Relaxed structures: InSe

The crystal structure of InSe was changed from P63/mmc to C2/m, R3m, wurtzite or P-6m2. The composition was held, and the atoms and the lattice relaxed within each structure's symmetry.

InSe (P63/mmc), started as P63/mmc, relaxed in vdW-DF3-opt2 (Quantum ESPRESSO):
{"group": "P6_3/mmc", "cell": {"a": 4.043, "c": 16.864}, "sites": [["In", "4f", "1/3", "2/3", 0.167], ["Se", "4f", "1/3", "2/3", 0.5906]]}

InSe (P63/mmc), started as P63/mmc, relaxed in PBEsol+D3(BJ) (SIESTA):
{"group": "P6_3/mmc", "cell": {"a": 3.995, "c": 16.472}, "sites": [["In", "4f", "1/3", "2/3", 0.1661], ["Se", "4f", "1/3", "2/3", 0.5867]]}

InSe (C2/m), relaxed in rVV10 (our DFT code):
{"group": "C2/m", "cell": {"a": 11.986, "b": 4.212, "c": 4.725, "beta": 110.32}, "sites": [["In", "4i", 0.114, 0, 0.9682], ["Se", "4i", 0.1557, 0.5, 0.6432]]}

InSe (P63/mmc), started as wurtzite, unstable to distortion according to a learned potential, relaxed in r2SCAN+D3(BJ) (our DFT code):
{"group": "P6_3/mmc", "cell": {"a": 4.93, "c": 5.709}, "sites": [["In", "2d", "1/3", "2/3", 0.75], ["Se", "2c", "1/3", "2/3", 0.25]]}

InSe (P63/mmc), started as wurtzite, unstable to distortion according to a learned potential, relaxed in rVV10 (our DFT code):
{"group": "P6_3/mmc", "cell": {"a": 5.021, "c": 5.872}, "sites": [["In", "2d", "1/3", "2/3", 0.75], ["Se", "2c", "1/3", "2/3", 0.25]]}
